Relaxed structures: NpPd5Al2

In NpPd5Al2, every Np atom was replaced by Y, Ce, Yb or Lu. Each began in the structure of NpPd5Al2, and the atoms and the lattice relaxed within its symmetry.

YPd5Al2 (I4/mmm), relaxed in PBEsol (our DFT code):
{"group": "I4/mmm", "cell": {"a": 4.085, "c": 14.771}, "sites": [["Al", "4e", 0, 0, 0.253], ["Pd", "2b", 0, 0, 0.5], ["Pd", "8g", 0, 0.5, 0.1437], ["Y", "2a", 0, 0, 0]]}

YbPd5Al2 (I4/mmm), relaxed in r2SCAN (VASP):
{"group": "I4/mmm", "cell": {"a": 4.105, "c": 14.571}, "sites": [["Al", "4e", 0, 0, 0.2523], ["Pd", "2b", 0, 0, 0.5], ["Pd", "8g", 0, 0.5, 0.1436], ["Yb", "2a", 0, 0, 0]]}

LuPd5Al2 (I4/mmm), relaxed in PBEsol (our DFT code):
{"group": "I4/mmm", "cell": {"a": 4.06, "c": 14.698}, "sites": [["Al", "4e", 0, 0, 0.2531], ["Lu", "2a", 0, 0, 0], ["Pd", "2b", 0, 0, 0.5], ["Pd", "8g", 0, 0.5, 0.1421]]}

LuPd5Al2 (I4/mmm), relaxed in r2SCAN (VASP):
{"group": "I4/mmm", "cell": {"a": 4.086, "c": 14.801}, "sites": [["Al", "4e", 0, 0, 0.2532], ["Lu", "2a", 0, 0, 0], ["Pd", "2b", 0, 0, 0.5], ["Pd", "8g", 0, 0.5, 0.1431]]}

LuPd5Al2 (I4/mmm), held on the lattice of NpPd5Al2, relaxed in PBEsol (our DFT code):
{"group": "I4/mmm", "cell": {"a": 4.112, "c": 14.797}, "sites": [["Al", "4e", 0, 0, 0.2534], ["Lu", "2a", 0, 0, 0], ["Pd", "2b", 0, 0, 0.5], ["Pd", "8g", 0, 0.5, 0.1428]]}

LuPd5Al2 (I4/mmm), held on the lattice of NpPd5Al2, relaxed in r2SCAN (VASP):
{"group": "I4/mmm", "cell": {"a": 4.146, "c": 14.939}, "sites": [["Al", "4e", 0, 0, 0.2536], ["Lu", "2a", 0, 0, 0], ["Pd", "2b", 0, 0, 0.5], ["Pd", "8g", 0, 0.5, 0.144]]}
